Computed properties of Ta5NbO15 (P1)

Ta5NbO15 was modelled from Ta2O5 (Cm) by replacing 16.7% of the Ta by Nb in an ordered pattern.

How was it computed?
r2SCAN: meta-GGA DFT (our DFT code), gave the structure
HSE06@PBE: hybrid DFT (GPAW), at the r2SCAN geometry

Computing times, on virtual CPUs of a shared Intel Xeon (Granite Rapids) server
Method | k-points | One run
r2SCAN (our DFT code) | 4×4×4 | 2.1 min on 4 CPUs
r2SCAN+D3(BJ)-ATM (our DFT code) | 4×4×4 | 4 min on 1 CPU
HSE06@PBE (GPAW) | 2×2×2 | not given
One run is the wall time to compute the 21-atom cell from scratch, at fixed geometry with those k-points, plus any analysis of its bands, orbitals and charges, which differs between methods.

The HSE06@PBE k-mesh misses a band edge, which was reached by a step of 0.08 eV along the r2SCAN bands. In r2SCAN, the conduction edge lies off the points of symmetry and was only roughly located, which at times puts the electron mass 10% or more off.

Where are the atoms?
The crystal is triclinic, P1 (No. 1), with a = 6.975 Å, b = 7.152 Å, c = 7.228 Å, α = 117.4°, β = 118.8°, γ = 90.2°. Its sites are O (0.037, 0.920, 0.075), (0.167, 0.680, 0.337), (0.370, 0.354, 0.278), (0.129, 0.034, 0.672), (0.435, 0.968, 0.273), (0.285, 0.294, 0.572), (0.179, 0.710, 0.751), (0.527, 0.137, 0.057), (0.722, 0.715, 0.444), (0.546, 0.037, 0.675), (0.837, 0.970, 0.272), (0.570, 0.714, 0.756), (0.907, 0.350, 0.274), (0.807, 0.341, 0.613), (0.942, 0.121, 0.881); Nb (0.219, 0.009, 0.964); Ta (0.213, 0.975, 0.422), (0.751, 0.017, 0.973), (0.262, 0.526, 0.516), (0.692, 0.427, 0.383), (0.756, 0.021, 0.512).

What does the calculation predict?
Method | Band gap (eV) | Formation energy (eV/atom) | Volume per atom (Å³) | Harmonic-mean electron mass (m_e)
r2SCAN | 3.37 | −2.998 | 12.79 | 2.750
HSE06@PBE | 4.86 | n/a | n/a | n/a

In r2SCAN the gap is indirect; the valence edge is mainly O p; the conduction edge is mainly Ta d and Nb d.

What is known of its stability?
At 0 K, the machine-learned potential SevenNet-0+D3(BJ) finds no imaginary vibration at the zone centre.